Relaxed structures: CdHg3ZnTe5

In CdHg3ZnTe5, every Te atom was replaced by S or Se. Each began in the structure of CdHg3ZnTe5, and the atoms and the lattice relaxed within its symmetry.

CdHg3ZnTe5 (R3m), relaxed in AM05 (VASP):
{"group": "R3m", "cell": {"a": 4.565, "c": 55.872}, "sites": [["Cd", "3a", 0, 0, 0.2024], ["Hg", "3a", 0, 0, 0.3994], ["Hg", "3a", 0, 0, 0.801], ["Hg", "3a", 0, 0, 0.9979], ["Te", "3a", 0, 0, 0.0483], ["Te", "3a", 0, 0, 0.253], ["Te", "3a", 0, 0, 0.4499], ["Te", "3a", 0, 0, 0.647], ["Te", "3a", 0, 0, 0.8515], ["Zn", "3a", 0, 0, 0.5997]]}

CdHg3ZnTe5 (R3m), relaxed in optB88-vdW (SIESTA):
{"group": "R3m", "cell": {"a": 4.633, "c": 56.766}, "sites": [["Cd", "3a", 0, 0, 0.2026], ["Hg", "3a", 0, 0, 0.3994], ["Hg", "3a", 0, 0, 0.8011], ["Hg", "3a", 0, 0, 0.9979], ["Te", "3a", 0, 0, 0.0483], ["Te", "3a", 0, 0, 0.253], ["Te", "3a", 0, 0, 0.4499], ["Te", "3a", 0, 0, 0.6469], ["Te", "3a", 0, 0, 0.8516], ["Zn", "3a", 0, 0, 0.5993]]}

CdHg3ZnS5 (R3m), relaxed in PBEsol (our DFT code):
{"group": "R3m", "cell": {"a": 4.067, "c": 50.158}, "sites": [["Cd", "3a", 0, 0, 0.7967], ["Hg", "3a", 0, 0, 0.0027], ["Hg", "3a", 0, 0, 0.1981], ["Hg", "3a", 0, 0, 0.6005], ["S", "3a", 0, 0, 0.1478], ["S", "3a", 0, 0, 0.3544], ["S", "3a", 0, 0, 0.5502], ["S", "3a", 0, 0, 0.7464], ["S", "3a", 0, 0, 0.9525], ["Zn", "3a", 0, 0, 0.4005]]}

CdHg3ZnS5 (R3m), relaxed in AM05 (VASP):
{"group": "R3m", "cell": {"a": 4.088, "c": 50.349}, "sites": [["Cd", "3a", 0, 0, 0.7968], ["Hg", "3a", 0, 0, 0.0027], ["Hg", "3a", 0, 0, 0.1982], ["Hg", "3a", 0, 0, 0.6005], ["S", "3a", 0, 0, 0.1479], ["S", "3a", 0, 0, 0.3543], ["S", "3a", 0, 0, 0.5502], ["S", "3a", 0, 0, 0.7464], ["S", "3a", 0, 0, 0.9525], ["Zn", "3a", 0, 0, 0.4004]]}

CdHg3ZnS5 (R3m), relaxed in SCAN+rVV10 (VASP):
{"group": "R3m", "cell": {"a": 4.07, "c": 50.346}, "sites": [["Cd", "3a", 0, 0, 0.2035], ["Hg", "3a", 0, 0, 0.3996], ["Hg", "3a", 0, 0, 0.802], ["Hg", "3a", 0, 0, 0.9972], ["S", "3a", 0, 0, 0.0473], ["S", "3a", 0, 0, 0.2537], ["S", "3a", 0, 0, 0.4496], ["S", "3a", 0, 0, 0.6454], ["S", "3a", 0, 0, 0.8521], ["Zn", "3a", 0, 0, 0.5996]]}

CdHg3ZnS5 (R3m), relaxed in optB88-vdW (SIESTA):
{"group": "R3m", "cell": {"a": 4.146, "c": 51.282}, "sites": [["Cd", "3a", 0, 0, 0.7966], ["Hg", "3a", 0, 0, 0.0029], ["Hg", "3a", 0, 0, 0.1979], ["Hg", "3a", 0, 0, 0.6004], ["S", "3a", 0, 0, 0.1475], ["S", "3a", 0, 0, 0.3546], ["S", "3a", 0, 0, 0.5502], ["S", "3a", 0, 0, 0.7466], ["S", "3a", 0, 0, 0.9527], ["Zn", "3a", 0, 0, 0.4007]]}

CdHg3ZnSe5 (R3m), relaxed in PBEsol (our DFT code):
{"group": "R3m", "cell": {"a": 4.256, "c": 52.334}, "sites": [["Cd", "3a", 0, 0, 0.797], ["Hg", "3a", 0, 0, 0.0026], ["Hg", "3a", 0, 0, 0.1984], ["Hg", "3a", 0, 0, 0.6005], ["Se", "3a", 0, 0, 0.1479], ["Se", "3a", 0, 0, 0.354], ["Se", "3a", 0, 0, 0.5501], ["Se", "3a", 0, 0, 0.7466], ["Se", "3a", 0, 0, 0.9522], ["Zn", "3a", 0, 0, 0.4006]]}

CdHg3ZnSe5 (R3m), relaxed in AM05 (VASP):
{"group": "R3m", "cell": {"a": 4.28, "c": 52.566}, "sites": [["Cd", "3a", 0, 0, 0.7971], ["Hg", "3a", 0, 0, 0.0026], ["Hg", "3a", 0, 0, 0.1984], ["Hg", "3a", 0, 0, 0.6006], ["Se", "3a", 0, 0, 0.1479], ["Se", "3a", 0, 0, 0.354], ["Se", "3a", 0, 0, 0.5501], ["Se", "3a", 0, 0, 0.7466], ["Se", "3a", 0, 0, 0.9522], ["Zn", "3a", 0, 0, 0.4005]]}

CdHg3ZnSe5 (R3m), relaxed in SCAN+rVV10 (VASP):
{"group": "R3m", "cell": {"a": 4.254, "c": 52.414}, "sites": [["Cd", "3a", 0, 0, 0.7969], ["Hg", "3a", 0, 0, 0.0025], ["Hg", "3a", 0, 0, 0.1985], ["Hg", "3a", 0, 0, 0.6005], ["Se", "3a", 0, 0, 0.1481], ["Se", "3a", 0, 0, 0.354], ["Se", "3a", 0, 0, 0.5503], ["Se", "3a", 0, 0, 0.7464], ["Se", "3a", 0, 0, 0.9523], ["Zn", "3a", 0, 0, 0.4004]]}

CdHg3ZnSe5 (R3m), relaxed in optB88-vdW (SIESTA):
{"group": "R3m", "cell": {"a": 4.339, "c": 53.491}, "sites": [["Cd", "3a", 0, 0, 0.7968], ["Hg", "3a", 0, 0, 0.0028], ["Hg", "3a", 0, 0, 0.1981], ["Hg", "3a", 0, 0, 0.6005], ["Se", "3a", 0, 0, 0.1477], ["Se", "3a", 0, 0, 0.3542], ["Se", "3a", 0, 0, 0.5501], ["Se", "3a", 0, 0, 0.7467], ["Se", "3a", 0, 0, 0.9524], ["Zn", "3a", 0, 0, 0.4009]]}
